Relaxed structures: RuIrO4

Biaxial strain was applied to RuIrO4 in the (110) plane. Positive strain is tensile. The atoms and the rest of the lattice relaxed, so that the only stress is the imposed one.

RuIrO4 (P-421m), -3% biaxial strain in the (110) plane, relaxed in r2SCAN (VASP):
{"group": "Cmm2", "cell": {"a": 6.163, "b": 6.46, "c": 6.107}, "sites": [["Ir", "2a", 0, 0, 0.6258], ["Ir", "2b", 0, 0.5, 0.374], ["O", "4d", 0.1921, 0, 0.3726], ["O", "4d", 0.1953, 0, 0.8774], ["O", "4e", 0, 0.3029, 0.1228], ["O", "4e", 0, 0.3055, 0.6271], ["Ru", "2a", 0, 0, 0.1246], ["Ru", "2b", 0, 0.5, 0.8758]]}

RuIrO4 (P-421m), -3% biaxial strain in the (110) plane, relaxed in PBEsol (VASP):
{"group": "Cmm2", "cell": {"a": 6.134, "b": 6.431, "c": 6.08}, "sites": [["Ir", "2a", 0, 0, 0.6259], ["Ir", "2b", 0, 0.5, 0.3739], ["O", "4d", 0.1918, 0, 0.3725], ["O", "4d", 0.1949, 0, 0.8775], ["O", "4e", 0, 0.3032, 0.1227], ["O", "4e", 0, 0.3057, 0.6272], ["Ru", "2a", 0, 0, 0.1244], ["Ru", "2b", 0, 0.5, 0.8759]]}

RuIrO4 (P-421m), -1.5% biaxial strain in the (110) plane, relaxed in r2SCAN (VASP):
{"group": "Cmm2", "cell": {"a": 6.258, "b": 6.405, "c": 6.201}, "sites": [["Ir", "2a", 0, 0, 0.6258], ["Ir", "2b", 0, 0.5, 0.3741], ["O", "4d", 0.1918, 0, 0.3728], ["O", "4d", 0.1946, 0, 0.8771], ["O", "4e", 0, 0.3045, 0.1229], ["O", "4e", 0, 0.3072, 0.6271], ["Ru", "2a", 0, 0, 0.1246], ["Ru", "2b", 0, 0.5, 0.8757]]}

RuIrO4 (P-421m), -1.5% biaxial strain in the (110) plane, relaxed in PBEsol (VASP):
{"group": "Cmm2", "cell": {"a": 6.229, "b": 6.375, "c": 6.174}, "sites": [["Ir", "2a", 0, 0, 0.6258], ["Ir", "2b", 0, 0.5, 0.3741], ["O", "4d", 0.1915, 0, 0.3727], ["O", "4d", 0.1942, 0, 0.8772], ["O", "4e", 0, 0.305, 0.1228], ["O", "4e", 0, 0.3074, 0.6272], ["Ru", "2a", 0, 0, 0.1244], ["Ru", "2b", 0, 0.5, 0.8758]]}

RuIrO4 (P-421m), +1.5% biaxial strain in the (110) plane, relaxed in r2SCAN (VASP):
{"group": "Cmm2", "cell": {"a": 6.307, "b": 6.449, "c": 6.39}, "sites": [["Ir", "2a", 0, 0, 0.3743], ["Ir", "2b", 0, 0.5, 0.6256], ["O", "4d", 0.1902, 0.5, 0.3731], ["O", "4d", 0.1927, 0.5, 0.8767], ["O", "4e", 0, 0.1909, 0.6268], ["O", "4e", 0, 0.1933, 0.1233], ["Ru", "2a", 0, 0, 0.8756], ["Ru", "2b", 0, 0.5, 0.1247]]}

RuIrO4 (P-421m), +1.5% biaxial strain in the (110) plane, relaxed in PBEsol (VASP):
{"group": "Cmm2", "cell": {"a": 6.277, "b": 6.418, "c": 6.362}, "sites": [["Ir", "2a", 0, 0, 0.3742], ["Ir", "2b", 0, 0.5, 0.6257], ["O", "4d", 0.1897, 0.5, 0.373], ["O", "4d", 0.1921, 0.5, 0.8768], ["O", "4e", 0, 0.1906, 0.6269], ["O", "4e", 0, 0.1927, 0.1232], ["Ru", "2a", 0, 0, 0.8758], ["Ru", "2b", 0, 0.5, 0.1245]]}

RuIrO4 (P-421m), +3% biaxial strain in the (110) plane, relaxed in r2SCAN (VASP):
{"group": "Cmm2", "cell": {"a": 6.265, "b": 6.544, "c": 6.485}, "sites": [["Ir", "2a", 0, 0, 0.3743], ["Ir", "2b", 0, 0.5, 0.6255], ["O", "4d", 0.1891, 0.5, 0.3733], ["O", "4d", 0.1917, 0.5, 0.8764], ["O", "4e", 0, 0.1904, 0.6265], ["O", "4e", 0, 0.1925, 0.1236], ["Ru", "2a", 0, 0, 0.8757], ["Ru", "2b", 0, 0.5, 0.1249]]}

RuIrO4 (P-421m), +3% biaxial strain in the (110) plane, relaxed in PBEsol (VASP):
{"group": "Cmm2", "cell": {"a": 6.234, "b": 6.513, "c": 6.456}, "sites": [["Ir", "2a", 0, 0, 0.3742], ["Ir", "2b", 0, 0.5, 0.6256], ["O", "4d", 0.1886, 0.5, 0.3731], ["O", "4d", 0.1909, 0.5, 0.8766], ["O", "4e", 0, 0.1901, 0.6267], ["O", "4e", 0, 0.1918, 0.1234], ["Ru", "2a", 0, 0, 0.8759], ["Ru", "2b", 0, 0.5, 0.1246]]}

RuIrO4 (P-421m), +3% biaxial strain in the (110) plane, other dimensions held, relaxed in r2SCAN (VASP):
{"group": "Cmm2", "cell": {"a": 6.353, "b": 6.544, "c": 6.485}, "sites": [["Ir", "2a", 0, 0, 0.3743], ["Ir", "2b", 0, 0.5, 0.6255], ["O", "4d", 0.1899, 0.5, 0.3733], ["O", "4d", 0.1923, 0.5, 0.8764], ["O", "4e", 0, 0.1906, 0.6265], ["O", "4e", 0, 0.1926, 0.1236], ["Ru", "2a", 0, 0, 0.8755], ["Ru", "2b", 0, 0.5, 0.1249]]}

RuIrO4 (P-421m), +3% biaxial strain in the (110) plane, other dimensions held, relaxed in PBEsol (VASP):
{"group": "Cmm2", "cell": {"a": 6.323, "b": 6.513, "c": 6.456}, "sites": [["Ir", "2a", 0, 0, 0.3743], ["Ir", "2b", 0, 0.5, 0.6256], ["O", "4d", 0.1894, 0.5, 0.3731], ["O", "4d", 0.1915, 0.5, 0.8767], ["O", "4e", 0, 0.1902, 0.6268], ["O", "4e", 0, 0.1919, 0.1234], ["Ru", "2a", 0, 0, 0.8758], ["Ru", "2b", 0, 0.5, 0.1246]]}
